Crystal record: LaIn2Al (P4/mmm)

LaIn2Al was built from YIn2Al (P4/mmm) by replacing Y by La.

We optimised the atoms and lattice with plane-wave r2SCAN in our DFT code, keeping the symmetry. For comparison we relaxed it with the hybrid HSE06 (our DFT code).

Computing times, on virtual CPUs of a shared AMD EPYC server
Method | k-points | One run
r2SCAN (our DFT code) | 9×9×8 | 31 s on 1 CPU
SCAN (GPAW) | 9×9×8 | not given
HSE06 (our DFT code) | 7×7×7 | 52 s on 2 CPUs
HSE12s (our DFT code) | 7×7×7 | 60 s on 2 CPUs
One run is the wall time to compute the 4-atom cell from scratch, at fixed geometry with those k-points, plus any analysis of its bands, orbitals and charges, which differs between methods.

The plasma energy is the unscreened one, from the bands' slopes on the Fermi surface, which was sampled on a fine grid of its own, and not on the k-mesh. It is not the plasmon's energy, which is shifted by transitions between bands. Among metals that have been measured, Drude fits to optical data mostly come within 10% of such values for simple and noble metals. They are up to about 40% lower for transition metals and their compounds, and lower still for strongly correlated ones. The mean over directions is a root mean square. The product ρλ of resistivity and mean free path follows from the Fermi surface alone, which was sampled on a fine grid of its own, and not on the k-mesh. It assumes one mean free path λ for all electrons, and gives neither ρ nor λ by itself. The smaller it is, the less resistivity a thin film's or wire's surfaces add. As a guide to real films it is rough: among metals that have been measured, fits to resistivity against thickness match it for some, and are larger for most, at times tenfold. The mean over directions is a harmonic one. HSE06 tends to make a metal's bands too wide and its moments too large, so a GGA is often nearer to measurement.

Property | Method and value
Formation energy (eV/atom) | r2SCAN gives −0.464, HSE06 gives −0.479
Volume per atom (Å³) | r2SCAN gives 25.46, HSE06 gives 25.32
Drude plasma energy (mean over directions), in eV | r2SCAN gives 5.90
Resistivity times mean free path, ρλ (mean over directions), in 10⁻¹⁶ Ω m² | r2SCAN gives 12.1

It has no band gap in r2SCAN. It has none in HSE06 or HSE12s either. VdW-DF2 in the program VASP disagrees on the volume per atom, giving 28.74 Å³.

At 0 K, r2SCAN finds no imaginary vibration at the zone centre, though PBEsol in our DFT code finds an imaginary vibration in a supercell of 864 atoms, which may only come from too few k-points.

The crystal is tetragonal (P4/mmm). Its primitive cell in extended XYZ format, in Å:
4
Lattice="4.6407 0 0 0 4.6407 0 0 0 4.7282" pbc="T T T"
Al 2.32 2.32 0
La 0 0 0
In 0 2.32 2.364
In 2.32 0 2.364